Relaxed structures: Cu2HgSnSe4

In Cu2HgSnSe4, one Sn atom in 5 was replaced by Si, V or Pb. All runs used one cell of 40 atoms, in which the atoms and the lattice relaxed.

Cu2HgSnSe4 (I-42m), relaxed in r2SCAN+rVV10:
{"group": "I-42m", "cell": {"a": 5.835, "c": 11.415}, "sites": [["Cu", "4d", 0, 0.5, 0.25], ["Hg", "2a", 0, 0, 0], ["Se", "8i", 0.243, 0.243, 0.6421], ["Sn", "2b", 0, 0, 0.5]]}

Si substituting for Sn in Cu2HgSnSe4 (I-42m), 1 in 5, relaxed in r2SCAN:
{"group": "I-4", "cell": {"a": 13.061, "c": 11.371}, "sites": [["Cu", "2c", 0, 0.5, 0.25], ["Cu", "2d", 0, 0.5, 0.75], ["Cu", "8g", 0.0978, 0.1963, 0.2582], ["Cu", "8g", 0.1, 0.1968, 0.7427], ["Hg", "2a", 0, 0, 0], ["Hg", "8g", 0.1033, 0.7012, 0.4992], ["Se", "8g", 0.0433, 0.8665, 0.6259], ["Se", "8g", 0.0481, 0.3462, 0.8544], ["Se", "8g", 0.051, 0.8462, 0.1436], ["Se", "8g", 0.0542, 0.3518, 0.3604], ["Se", "8g", 0.2415, 0.7515, 0.855], ["Si", "2b", 0, 0, 0.5], ["Sn", "8g", 0.0974, 0.7008, 0.999]]}

Si substituting for Sn in Cu2HgSnSe4 (I-42m), 1 in 5, relaxed in PBEsol:
{"group": "I-4", "cell": {"a": 12.952, "c": 11.302}, "sites": [["Cu", "2c", 0, 0.5, 0.25], ["Cu", "2d", 0, 0.5, 0.75], ["Cu", "8g", 0.0981, 0.1961, 0.2582], ["Cu", "8g", 0.0997, 0.1968, 0.7426], ["Hg", "2a", 0, 0, 0], ["Hg", "8g", 0.1035, 0.7007, 0.4991], ["Se", "8g", 0.0438, 0.865, 0.6273], ["Se", "8g", 0.0494, 0.3466, 0.8526], ["Se", "8g", 0.0505, 0.8475, 0.1453], ["Se", "8g", 0.0529, 0.3513, 0.3586], ["Se", "8g", 0.2427, 0.7519, 0.8534], ["Si", "2b", 0, 0, 0.5], ["Sn", "8g", 0.0973, 0.7008, 0.999]]}

Si substituting for Sn in Cu2HgSnSe4 (I-42m), 1 in 5, relaxed in r2SCAN+rVV10:
{"group": "I-4", "cell": {"a": 12.993, "c": 11.306}, "sites": [["Cu", "2c", 0, 0.5, 0.25], ["Cu", "2d", 0, 0.5, 0.75], ["Cu", "8g", 0.0979, 0.196, 0.2587], ["Cu", "8g", 0.0998, 0.1968, 0.7423], ["Hg", "2a", 0, 0, 0], ["Hg", "8g", 0.1037, 0.701, 0.4993], ["Se", "8g", 0.0434, 0.8661, 0.6261], ["Se", "8g", 0.0483, 0.3462, 0.8539], ["Se", "8g", 0.0509, 0.8464, 0.144], ["Se", "8g", 0.0539, 0.3517, 0.3602], ["Se", "8g", 0.2416, 0.7518, 0.8545], ["Si", "2b", 0, 0, 0.5], ["Sn", "8g", 0.0973, 0.7008, 0.999]]}

V substituting for Sn in Cu2HgSnSe4 (I-42m), 1 in 5, spin-polarized, relaxed in r2SCAN:
{"group": "I-4", "cell": {"a": 13.054, "c": 11.425}, "sites": [["Cu", "2c", 0, 0.5, 0.25], ["Cu", "2d", 0, 0.5, 0.75], ["Cu", "8g", 0.0978, 0.1982, 0.7459], ["Cu", "8g", 0.1012, 0.1991, 0.2537], ["Hg", "2a", 0, 0, 0], ["Hg", "8g", 0.1, 0.7043, 0.5054], ["Se", "8g", 0.0459, 0.8647, 0.6326], ["Se", "8g", 0.0463, 0.3472, 0.8565], ["Se", "8g", 0.0506, 0.8457, 0.1428], ["Se", "8g", 0.0534, 0.3513, 0.3602], ["Se", "8g", 0.2452, 0.7487, 0.8579], ["Sn", "8g", 0.0991, 0.7004, 0.9997], ["V", "2b", 0, 0, 0.5]]}

V substituting for Sn in Cu2HgSnSe4 (I-42m), 1 in 5, spin-polarized, relaxed in PBEsol:
{"group": "I-4", "cell": {"a": 12.945, "c": 11.335}, "sites": [["Cu", "2c", 0, 0.5, 0.25], ["Cu", "2d", 0, 0.5, 0.75], ["Cu", "8g", 0.0971, 0.1973, 0.7451], ["Cu", "8g", 0.1016, 0.199, 0.254], ["Hg", "2a", 0, 0, 0], ["Hg", "8g", 0.1007, 0.7024, 0.5042], ["Se", "8g", 0.046, 0.8655, 0.6305], ["Se", "8g", 0.0477, 0.347, 0.8537], ["Se", "8g", 0.0497, 0.8475, 0.1454], ["Se", "8g", 0.0525, 0.3509, 0.3587], ["Se", "8g", 0.2462, 0.7488, 0.8559], ["Sn", "8g", 0.0986, 0.701, 0.9999], ["V", "2b", 0, 0, 0.5]]}

V substituting for Sn in Cu2HgSnSe4 (I-42m), 1 in 5, spin-polarized, relaxed in r2SCAN+rVV10:
{"group": "I-4", "cell": {"a": 12.985, "c": 11.36}, "sites": [["Cu", "2c", 0, 0.5, 0.25], ["Cu", "2d", 0, 0.5, 0.75], ["Cu", "8g", 0.0975, 0.198, 0.7457], ["Cu", "8g", 0.1014, 0.1992, 0.2536], ["Hg", "2a", 0, 0, 0], ["Hg", "8g", 0.1001, 0.7038, 0.5057], ["Se", "8g", 0.0462, 0.8646, 0.6326], ["Se", "8g", 0.0463, 0.347, 0.8559], ["Se", "8g", 0.0505, 0.846, 0.1433], ["Se", "8g", 0.053, 0.3513, 0.3601], ["Se", "8g", 0.2457, 0.7488, 0.8576], ["Sn", "8g", 0.0992, 0.7005, 0.9997], ["V", "2b", 0, 0, 0.5]]}

Pb substituting for Sn in Cu2HgSnSe4 (I-42m), 1 in 5, relaxed in r2SCAN:
{"group": "I-4", "cell": {"a": 13.136, "c": 11.524}, "sites": [["Cu", "2c", 0, 0.5, 0.25], ["Cu", "2d", 0, 0.5, 0.75], ["Cu", "8g", 0.099, 0.2017, 0.7531], ["Cu", "8g", 0.1018, 0.2014, 0.2467], ["Hg", "2a", 0, 0, 0], ["Hg", "8g", 0.0971, 0.7025, 0.5021], ["Pb", "2b", 0, 0, 0.5], ["Se", "8g", 0.0448, 0.3501, 0.8606], ["Se", "8g", 0.0508, 0.8495, 0.651], ["Se", "8g", 0.0517, 0.845, 0.1408], ["Se", "8g", 0.0543, 0.3513, 0.3574], ["Se", "8g", 0.2467, 0.2519, 0.6399], ["Sn", "8g", 0.1012, 0.6994, 0.0003]]}

Pb substituting for Sn in Cu2HgSnSe4 (I-42m), 1 in 5, relaxed in PBEsol:
{"group": "I-4", "cell": {"a": 13.027, "c": 11.449}, "sites": [["Cu", "2c", 0, 0.5, 0.25], ["Cu", "2d", 0, 0.5, 0.75], ["Cu", "8g", 0.0997, 0.2015, 0.7528], ["Cu", "8g", 0.1012, 0.2015, 0.2471], ["Hg", "2a", 0, 0, 0], ["Hg", "8g", 0.0976, 0.7021, 0.5017], ["Pb", "2b", 0, 0, 0.5], ["Se", "8g", 0.0463, 0.3503, 0.8586], ["Se", "8g", 0.051, 0.8486, 0.6518], ["Se", "8g", 0.0512, 0.8464, 0.1425], ["Se", "8g", 0.053, 0.351, 0.3559], ["Se", "8g", 0.2476, 0.2509, 0.6419], ["Sn", "8g", 0.1011, 0.6995, 0.0001]]}

Pb substituting for Sn in Cu2HgSnSe4 (I-42m), 1 in 5, relaxed in r2SCAN+rVV10:
{"group": "I-4", "cell": {"a": 13.067, "c": 11.455}, "sites": [["Cu", "2c", 0, 0.5, 0.25], ["Cu", "2d", 0, 0.5, 0.75], ["Cu", "8g", 0.0993, 0.2018, 0.7533], ["Cu", "8g", 0.1017, 0.2016, 0.2465], ["Hg", "2a", 0, 0, 0], ["Hg", "8g", 0.0969, 0.7027, 0.5021], ["Pb", "2b", 0, 0, 0.5], ["Se", "8g", 0.0452, 0.3502, 0.8603], ["Se", "8g", 0.0508, 0.8496, 0.6514], ["Se", "8g", 0.0516, 0.8452, 0.1411], ["Se", "8g", 0.0541, 0.3512, 0.3571], ["Se", "8g", 0.2468, 0.2516, 0.6402], ["Sn", "8g", 0.1012, 0.6994, 0.0002]]}
